Relaxed structures: Cd4SbB3O10

Biaxial strain was applied to Cd4SbB3O10 in the (010) plane. Positive strain is tensile. Indices refer to the conventional cell of the ordered crystal (Cm). The atoms and the rest of the lattice relaxed, so that the only stress is the imposed one.

Cd4SbB3O10 (Cm), -1% biaxial strain in the (010) plane, relaxed in PBE (GPAW):
{"group": "Cm", "cell": {"a": 7.953, "b": 16.347, "c": 3.538, "beta": 100.35}, "sites": [["B", "2a", 0.324, 0.5, 0.1807], ["B", "4b", 0.3844, 0.2, 0.588], ["Cd", "4b", 0.0869, 0.1142, 0.8156], ["Cd", "4b", 0.2094, 0.3215, 0.1797], ["O", "2a", 0.1469, 0.5, 0.0658], ["O", "2a", 0.2574, 0, 0.8872], ["O", "4b", 0.0215, 0.3551, 0.6478], ["O", "4b", 0.2294, 0.1786, 0.3636], ["O", "4b", 0.3984, 0.277, 0.7527], ["O", "4b", 0.4069, 0.4258, 0.2432], ["Sb", "2a", 0.4492, 0, 0.592]]}

Cd4SbB3O10 (Cm), -2% biaxial strain in the (010) plane, relaxed in PBE (GPAW):
{"group": "Cm", "cell": {"a": 7.873, "b": 16.482, "c": 3.502, "beta": 100.35}, "sites": [["B", "2a", 0.3239, 0.5, 0.1826], ["B", "4b", 0.3848, 0.1997, 0.5871], ["Cd", "4b", 0.0871, 0.1142, 0.8167], ["Cd", "4b", 0.2098, 0.3212, 0.1813], ["O", "2a", 0.1456, 0.5, 0.0651], ["O", "2a", 0.2556, 0, 0.8891], ["O", "4b", 0.0224, 0.3555, 0.6437], ["O", "4b", 0.228, 0.179, 0.3623], ["O", "4b", 0.4003, 0.2759, 0.7554], ["O", "4b", 0.4069, 0.4262, 0.2457], ["Sb", "2a", 0.4476, 0, 0.5854]]}

Cd4SbB3O10 (Cm), -3% biaxial strain in the (010) plane, relaxed in PBE (GPAW):
{"group": "Cm", "cell": {"a": 7.792, "b": 16.627, "c": 3.466, "beta": 100.35}, "sites": [["B", "2a", 0.3239, 0.5, 0.1844], ["B", "4b", 0.3852, 0.1994, 0.5865], ["Cd", "4b", 0.0874, 0.1141, 0.8176], ["Cd", "4b", 0.2105, 0.3209, 0.1827], ["O", "2a", 0.1443, 0.5, 0.0649], ["O", "2a", 0.2534, 0, 0.8908], ["O", "4b", 0.0229, 0.356, 0.641], ["O", "4b", 0.2265, 0.1794, 0.3609], ["O", "4b", 0.4024, 0.2748, 0.7575], ["O", "4b", 0.4069, 0.4267, 0.2478], ["Sb", "2a", 0.446, 0, 0.579]]}

Cd4SbB3O10 (Cm), -3% biaxial strain in the (010) plane, other dimensions held, relaxed in PBE (GPAW):
{"group": "Cm", "cell": {"a": 7.792, "b": 16.222, "c": 3.466, "beta": 100.35}, "sites": [["B", "2a", 0.3206, 0.5, 0.1859], ["B", "4b", 0.3875, 0.1987, 0.5885], ["Cd", "4b", 0.0853, 0.1139, 0.8229], ["Cd", "4b", 0.2074, 0.3194, 0.1732], ["O", "2a", 0.1423, 0.5, 0.0548], ["O", "2a", 0.2538, 0, 0.8841], ["O", "4b", 0.0263, 0.357, 0.6187], ["O", "4b", 0.2271, 0.1792, 0.3688], ["O", "4b", 0.4042, 0.4253, 0.255], ["O", "4b", 0.4071, 0.2728, 0.7838], ["Sb", "2a", 0.4447, 0, 0.5604]]}
